Computed properties of RuCoNiPt2Al5 (Amm2)

This crystal was modelled from RuCoNi3Al5 (Amm2; itself made from NiAl by substitution) by replacing 66.7% of the Ni by Pt in an ordered pattern.

VASP relaxed the cell in PBE, with PBE PAW potentials (Al, Co, Ni, Ru_pv, Pt), a 450 eV cutoff, Gaussian smearing of 0.1 eV. A copy was also relaxed with the machine-learned potential PET-OMat-S.

Computing times, on virtual CPUs of a shared server
Method | k-points | One run
PBE (VASP) | 10×7×7 | 3.2 min on 12 CPUs
PET-OMat-S | n/a | under 1 s on 1 CPU
One run is the wall time to compute the 10-atom cell from scratch, at fixed geometry with those k-points, plus any analysis of its bands, orbitals and charges, which differs between methods.

The density of states is a broadened average over interpolated bands, and can be 20% or more from the value at the Fermi level itself. The spins were started parallel, and another order may lie lower.

Property | PBE | PET-OMat-S
Formation energy (eV/atom) | −0.792 | −0.787
Spin moment per atom (μB) | 0.12 | n/a
Volume per atom (Å³) | 13.36 | 13.34
Bulk modulus (GPa) | n/a | 177
Density of states within 0.4 eV of E_F (states/eV per atom) | 0.37 | n/a

It has no band gap in PBE.

At 0 K, PET-OMat-S finds no imaginary vibration in a supercell of 80 atoms. Its PBE energy of mixing from RuCoNi3Al5 and RuCoPt3Al5 in the Amm2 structure is −6 meV/atom.

data_RuCoNiPt2Al5
_symmetry_space_group_name_H-M 'Amm2'
_symmetry_Int_Tables_number 38
_cell_length_a 3.11
_cell_length_b 4.151
_cell_length_c 20.701
_cell_angle_alpha 90
_cell_angle_beta 90
_cell_angle_gamma 90
loop_
_atom_site_label
_atom_site_fract_x
_atom_site_fract_y
_atom_site_fract_z
Al1 0.5 0 0.5002
Al2 0.5 0 0.8973
Al3 0.5 0 0.2945
Al4 0.5 0 0.7063
Al5 0.5 0 0.1014
Co1 0 0 0.8006
Pt1 0 0 0.3966
Ni1 0 0 0.199
Pt2 0 0 0.6042
Ru1 0 0 0.9999